Relaxed structures: Ni

A uniaxial stress strained pure Ni along [110]. Positive strain is tensile. The atoms and the rest of the lattice relaxed, so that the only stress is the imposed one.

Ni (Fm-3m), -0.75% uniaxial strain along [110], spin-polarized, relaxed in PBEsol:
{"group": "Immm", "cell": {"a": 2.431, "b": 2.45, "c": 3.479}, "sites": [["Ni", "2a", 0, 0, 0]]}

Ni (Fm-3m), -1.5% uniaxial strain along [110], spin-polarized, relaxed in PBEsol:
{"group": "Immm", "cell": {"a": 2.413, "b": 2.45, "c": 3.493}, "sites": [["Ni", "2a", 0, 0, 0]]}

Ni (Fm-3m), -2.25% uniaxial strain along [110], spin-polarized, relaxed in PBEsol:
{"group": "Immm", "cell": {"a": 2.395, "b": 2.449, "c": 3.508}, "sites": [["Ni", "2a", 0, 0, 0]]}

Ni (Fm-3m), -2.25% uniaxial strain along [110], other dimensions held, spin-polarized, relaxed in PBEsol:
{"group": "Immm", "cell": {"a": 2.395, "b": 2.45, "c": 3.464}, "sites": [["Ni", "2a", 0, 0, 0]]}
